Fe2Pd3Ni7 (Cmmm)

This crystal was modelled from Co5Ni7 (Cmmm) by replacing Co by Fe, then replacing 60% of the Fe by Pd in an ordered pattern.

Method
The geometry is from PBEsol (our DFT code, 420 eV cutoff) under symmetry constraints. Single-point runs followed with the hybrid HSE06 (our DFT code) and OFR2 (VASP). Values from the machine-learned potential PET-OMat-S follow a separate relaxation.

Computing times, on virtual CPUs of a shared AMD EPYC server
Method | k-points | One run
PBEsol (our DFT code) | 7×7×10 | 2 min on 2 CPUs
OFR2 (VASP) | 7×7×10 | not given
r2SCAN (our DFT code) | 7×7×10 | 90 s on 2 CPUs
HSE06 (our DFT code) | 7×7×10 | 2.7 min on 16 CPUs
PET-OMat-S | n/a | under 1 s on 1 CPU
PBEsol+DMFT (w2dynamics) | 10×8×8 | not given
One run is the wall time to compute the 12-atom cell from scratch, at fixed geometry with those k-points, plus any analysis of its bands, orbitals and charges, which differs between methods. DMFT's k-points and times are for primitive cells, which can have fewer atoms, and one run covers its bands and all the iterations of its loop.

HSE06 tends to make a metal's bands too wide and its moments too large, so a GGA is often nearer to measurement. OFR2 is an orbital-free form of r2SCAN, made for metals, which takes the density's Laplacian in place of the kinetic energy density. The density of states is a broadened average over interpolated bands, and can be 20% or more from the value at the Fermi level itself. Bulk Fe2Pd3Ni7 was computed with parallel spins. At its relaxed geometry under PBEsol, the lower of two antiparallel starts ends about 20 meV per magnetic atom higher, and no other order was tried.

Structure
Orthorhombic, Cmmm (No. 65), with a = 5.148 Å, b = 15.467 Å, c = 3.534 Å
Pd 2a (0, 0, 0), 4f (1/4, 1/4, 1/2)
Fe 4i (0, 0.1618, 0)
Ni 2b (0, 1/2, 0), 4i (0, 0.3402, 0), 8q (0.258, 0.0831, 1/2)

Properties
Property | Method and value
Formation energy (eV/atom) | PBEsol gives −0.009, PET-OMat-S gives −0.023
Spin moment per atom (μB) | PBEsol gives 0.95, HSE06 gives 1.15, OFR2 gives 0.98
Volume per atom (Å³) | PBEsol gives 11.72, PET-OMat-S gives 12.17
Bulk modulus (GPa) | PET-OMat-S gives 140
Density of states within 0.4 eV of E_F (states/eV per atom) | PBEsol gives 1.09, HSE06 gives 0.26, OFR2 gives 0.99

It has no band gap in PBEsol, and the states at the Fermi level are mainly Ni d. It has none in HSE06 either. Dynamical mean-field theory (PBEsol+DMFT in w2dynamics; U = 6.6 eV and J = 0.82 eV on Fe d; U = 8.5 eV and J = 0.93 eV on Ni d; U = 5.1 eV and J = 0.7 eV on Pd d) describes the paramagnet at 600 K. Such results depend on U and J. The paramagnet is a bad metal, in which d electrons of Fe scatter too strongly to form quasiparticles, so it has no mass enhancement. It has unscreened d moments of up to 2.7 μB.

Stability
At 0 K, PBEsol finds no imaginary vibration at the zone centre. Its PBEsol energy of mixing from Fe5Ni7 and Pd5Ni7 in the Cmmm structure is −37 meV/atom.